Computed properties of NaBiHf2O6 (Imm2)

The starting structure is a calculated one, made by putting other elements into a structure from the Materials Project or the Crystallography Open Database and relaxing it with the learned potential PET-OMat.

Method
We optimised the atoms and lattice with plane-wave r2SCAN in our DFT code, keeping the symmetry. For comparison we relaxed it with the hybrid HSE06 (our DFT code) and PBEsol (our DFT code).

Computing times, on virtual CPUs of a shared AMD EPYC server
Method | k-points | One run
r2SCAN (our DFT code) | 6×6×6 | 64 s on 1 CPU
r2SCAN (VASP) | 6×6×6 | not given
PBEsol (our DFT code) | 6×6×6 | 41 s on 1 CPU
MS2 (VASP) | 6×6×6 | not given
HSE06 (our DFT code) | 6×6×6 | 74 s on 4 CPUs
DD-RSH-CAM+SOC (our DFT code) | 4×4×4 | 6.3 min on 4 CPUs
One run is the wall time to compute the 10-atom cell from scratch, at fixed geometry with those k-points, plus any analysis of its bands, orbitals and charges, which differs between methods. One run of DD-RSH-CAM+SOC (our DFT code) leaves out the run for its permittivity.

Spin-orbit coupling is left out of the properties listed below, though the crystal holds Bi.

Structure
data_NaBiHf2O6
_symmetry_space_group_name_H-M 'Imm2'
_symmetry_Int_Tables_number 44
_cell_length_a 5.768
_cell_length_b 7.956
_cell_length_c 5.748
_cell_angle_alpha 90
_cell_angle_beta 90
_cell_angle_gamma 90
loop_
_atom_site_label
_atom_site_fract_x
_atom_site_fract_y
_atom_site_fract_z
O1 0 0 0.5913
O2 0 0.5 0.3952
O3 0.2627 0.1897 0.257
Na1 0 0 0.9996
Hf1 0 0.2469 0.4891
Bi1 0.5 0 0.4481

Na has 5 O at 2.35 to 2.60 Å; Hf has 6 O at 2.05 to 2.12 Å; Bi has 5 O at 2.31 to 2.57 Å.

Properties
Property | r2SCAN | HSE06 | PBEsol
Band gap (eV) | 3.49 | 4.31 | 2.96
Formation energy (eV/atom) | −2.852 | −2.681 | −2.680
Volume per atom (Å³) | 13.19 | 13.22 | 13.09
Harmonic-mean electron mass (m_e) | 0.612 | n/a | 0.617
Harmonic-mean hole mass (m_e) | 1.70 | n/a | 1.64
Long-wavelength refractive index | n/a | n/a | 2.32

In r2SCAN the gap is indirect; the valence edge is mainly O p; the conduction edge is mainly Bi p.

Stability
At 0 K, PBEsol finds a vibration that is very soft or unstable.